Relaxed structures: C8H6BrN3O2

Hydrostatic pressure was applied to C8H6BrN3O2. The atoms and the lattice relaxed at each pressure.

C8H6BrN3O2 (P-1), relaxed in r2SCAN+D3(BJ) (doubtful: two programs disagree under rVV10):
{"group": "P-1", "cell": {"a": 4.692, "b": 9.51, "c": 9.683, "alpha": 97.82, "beta": 92.74, "gamma": 91.22}, "sites": [["Br", "2i", 0.3497, 0.8028, 0.4151], ["C", "2i", 0.016, 0.754, 0.0096], ["C", "2i", 0.0703, 0.0757, 0.7471], ["C", "2i", 0.1057, 0.5255, 0.6622], ["C", "2i", 0.1333, 0.8207, 0.2484], ["C", "2i", 0.1704, 0.5845, 0.8104], ["C", "2i", 0.1841, 0.7312, 0.1251], ["C", "2i", 0.1896, 0.1405, 0.9764], ["C", "2i", 0.226, 0.2394, 0.2018], ["H", "2i", 0.1045, 0.0061, 0.6516], ["H", "2i", 0.1179, 0.5077, 0.3555], ["H", "2i", 0.1419, 0.6076, 0.5961], ["H", "2i", 0.2444, 0.437, 0.6351], ["H", "2i", 0.3437, 0.6505, 0.1208], ["H", "2i", 0.4914, 0.0707, 0.1261], ["N", "2i", 0.0048, 0.3072, 0.1305], ["N", "2i", 0.2346, 0.056, 0.8602], ["N", "2i", 0.3314, 0.1394, 0.1031], ["O", "2i", 0.3029, 0.2637, 0.3241], ["O", "2i", 0.3635, 0.5462, 0.8831]]}

C8H6BrN3O2 (P-1), at 1 GPa, relaxed in r2SCAN+D3(BJ) (doubtful: two programs disagree under rVV10):
{"group": "P-1", "cell": {"a": 4.574, "b": 9.344, "c": 9.486, "alpha": 97.53, "beta": 91.5, "gamma": 92.62}, "sites": [["Br", "2i", 0.3523, 0.805, 0.4231], ["C", "2i", 0.0156, 0.7523, 0.0123], ["C", "2i", 0.0689, 0.0725, 0.741], ["C", "2i", 0.1051, 0.5196, 0.6597], ["C", "2i", 0.1347, 0.822, 0.2544], ["C", "2i", 0.1697, 0.5791, 0.81], ["C", "2i", 0.1849, 0.7301, 0.1293], ["C", "2i", 0.191, 0.1407, 0.9733], ["C", "2i", 0.2257, 0.2416, 0.2023], ["H", "2i", 0.1009, 0.0004, 0.6444], ["H", "2i", 0.1259, 0.5125, 0.3576], ["H", "2i", 0.1508, 0.6034, 0.5925], ["H", "2i", 0.2414, 0.4287, 0.6315], ["H", "2i", 0.3456, 0.6483, 0.1249], ["H", "2i", 0.4943, 0.071, 0.1265], ["N", "2i", 0.0046, 0.3102, 0.1301], ["N", "2i", 0.2348, 0.0537, 0.8555], ["N", "2i", 0.3338, 0.1406, 0.1019], ["O", "2i", 0.301, 0.266, 0.3269], ["O", "2i", 0.3624, 0.5396, 0.884]]}

C8H6BrN3O2 (P-1), at 1 GPa, relaxed in rVV10 (doubtful: two programs disagree under rVV10):
{"group": "P-1", "cell": {"a": 4.568, "b": 9.411, "c": 9.467, "alpha": 97.68, "beta": 91.17, "gamma": 92.63}, "sites": [["Br", "2i", 0.3547, 0.8047, 0.4285], ["C", "2i", 0.0165, 0.751, 0.0133], ["C", "2i", 0.0686, 0.0722, 0.7381], ["C", "2i", 0.1118, 0.5162, 0.6578], ["C", "2i", 0.1353, 0.8218, 0.2573], ["C", "2i", 0.1742, 0.5764, 0.8094], ["C", "2i", 0.1854, 0.7291, 0.1315], ["C", "2i", 0.1904, 0.1415, 0.9727], ["C", "2i", 0.2228, 0.2432, 0.2037], ["H", "2i", 0.1011, 0.9993, 0.641], ["H", "2i", 0.1209, 0.5156, 0.3602], ["H", "2i", 0.1612, 0.5994, 0.5898], ["H", "2i", 0.2486, 0.4248, 0.6298], ["H", "2i", 0.3462, 0.6467, 0.1271], ["H", "2i", 0.4934, 0.0716, 0.1277], ["N", "2i", 0.0018, 0.3123, 0.1302], ["N", "2i", 0.2348, 0.0535, 0.8538], ["N", "2i", 0.3325, 0.1415, 0.1027], ["O", "2i", 0.2962, 0.268, 0.3302], ["O", "2i", 0.3685, 0.537, 0.8843]]}

C8H6BrN3O2 (P-1), at 2 GPa, relaxed in r2SCAN+D3(BJ):
{"group": "P-1", "cell": {"a": 4.461, "b": 9.319, "c": 9.343, "alpha": 97.53, "beta": 90.28, "gamma": 93.35}, "sites": [["Br", "2i", 0.3516, 0.8055, 0.4288], ["C", "2i", 0.0164, 0.7513, 0.0138], ["C", "2i", 0.0682, 0.0704, 0.737], ["C", "2i", 0.1072, 0.5149, 0.6579], ["C", "2i", 0.1348, 0.8226, 0.2584], ["C", "2i", 0.173, 0.5759, 0.8093], ["C", "2i", 0.1853, 0.7291, 0.132], ["C", "2i", 0.1913, 0.1407, 0.9717], ["C", "2i", 0.2229, 0.2428, 0.2033], ["H", "2i", 0.0991, 0.9965, 0.6397], ["H", "2i", 0.1309, 0.5152, 0.3578], ["H", "2i", 0.1603, 0.598, 0.5888], ["H", "2i", 0.2418, 0.4224, 0.629], ["H", "2i", 0.3467, 0.6464, 0.1274], ["H", "2i", 0.4953, 0.0711, 0.1272], ["N", "2i", 0.0017, 0.3118, 0.1303], ["N", "2i", 0.2348, 0.052, 0.8527], ["N", "2i", 0.3342, 0.1412, 0.1017], ["O", "2i", 0.2957, 0.2674, 0.3297], ["O", "2i", 0.3675, 0.5365, 0.8838]]}

C8H6BrN3O2 (P-1), at 2 GPa, relaxed in rVV10:
{"group": "P-1", "cell": {"a": 4.472, "b": 9.34, "c": 9.371, "alpha": 97.59, "beta": 93.38, "gamma": 90.07}, "sites": [["Br", "2i", 0.3551, 0.4331, 0.8054], ["C", "2i", 0.0168, 0.0146, 0.7502], ["C", "2i", 0.0674, 0.7348, 0.0702], ["C", "2i", 0.1128, 0.6564, 0.5123], ["C", "2i", 0.1359, 0.2606, 0.8225], ["C", "2i", 0.1758, 0.8088, 0.5735], ["C", "2i", 0.1859, 0.1338, 0.7284], ["C", "2i", 0.1909, 0.9712, 0.1415], ["C", "2i", 0.221, 0.2045, 0.2443], ["H", "2i", 0.0983, 0.6371, 0.9956], ["H", "2i", 0.1261, 0.3605, 0.5176], ["H", "2i", 0.1699, 0.5867, 0.595], ["H", "2i", 0.2476, 0.628, 0.4192], ["H", "2i", 0.3474, 0.1292, 0.6453], ["H", "2i", 0.4948, 0.1283, 0.0718], ["N", "2i", 0.0001, 0.1304, 0.3138], ["N", "2i", 0.2345, 0.8514, 0.0519], ["N", "2i", 0.3334, 0.1023, 0.1421], ["O", "2i", 0.2924, 0.3325, 0.2693], ["O", "2i", 0.3712, 0.8843, 0.5341]]}

C8H6BrN3O2 (P-1), at 4 GPa, relaxed in r2SCAN+D3(BJ) (doubtful: two programs disagree under rVV10):
{"group": "P-1", "cell": {"a": 4.339, "b": 9.17, "c": 9.204, "alpha": 82.52, "beta": 85.52, "gamma": 89.05}, "sites": [["Br", "2i", 0.3567, 0.4354, 0.1939], ["C", "2i", 0.0168, 0.0161, 0.2498], ["C", "2i", 0.0637, 0.7315, 0.933], ["C", "2i", 0.1084, 0.6553, 0.4896], ["C", "2i", 0.1383, 0.2636, 0.1763], ["C", "2i", 0.1743, 0.8085, 0.4282], ["C", "2i", 0.187, 0.1356, 0.2721], ["C", "2i", 0.192, 0.9688, 0.8597], ["C", "2i", 0.2223, 0.2036, 0.7556], ["H", "2i", 0.0906, 0.6333, 0.0095], ["H", "2i", 0.1375, 0.3595, 0.4816], ["H", "2i", 0.1704, 0.5852, 0.4053], ["H", "2i", 0.2415, 0.6251, 0.584], ["H", "2i", 0.3493, 0.1305, 0.356], ["H", "2i", 0.4991, 0.1276, 0.9289], ["N", "2i", 0.0005, 0.1301, 0.6861], ["N", "2i", 0.2331, 0.8481, 0.9508], ["N", "2i", 0.3367, 0.1003, 0.8583], ["O", "2i", 0.2939, 0.3322, 0.7306], ["O", "2i", 0.3699, 0.8841, 0.468]]}

C8H6BrN3O2 (P-1), at 4 GPa, relaxed in rVV10 (doubtful: two programs disagree under rVV10):
{"group": "P-1", "cell": {"a": 4.36, "b": 9.173, "c": 9.255, "alpha": 82.54, "beta": 85.52, "gamma": 88.76}, "sites": [["Br", "2i", 0.3593, 0.4386, 0.1936], ["C", "2i", 0.0168, 0.0165, 0.251], ["C", "2i", 0.0632, 0.7301, 0.9333], ["C", "2i", 0.1141, 0.6539, 0.4925], ["C", "2i", 0.1391, 0.2649, 0.176], ["C", "2i", 0.1763, 0.808, 0.4307], ["C", "2i", 0.1873, 0.1367, 0.2724], ["C", "2i", 0.1919, 0.9687, 0.8587], ["C", "2i", 0.2208, 0.2049, 0.7538], ["H", "2i", 0.0902, 0.6317, 0.0106], ["H", "2i", 0.1319, 0.362, 0.4786], ["H", "2i", 0.1799, 0.583, 0.4085], ["H", "2i", 0.2478, 0.6244, 0.5873], ["H", "2i", 0.3498, 0.1316, 0.3566], ["H", "2i", 0.4986, 0.1287, 0.9277], ["N", "2i", 0.0007, 0.8696, 0.316], ["N", "2i", 0.233, 0.8475, 0.9508], ["N", "2i", 0.3362, 0.1012, 0.8569], ["O", "2i", 0.2906, 0.3351, 0.7282], ["O", "2i", 0.3717, 0.8846, 0.4708]]}
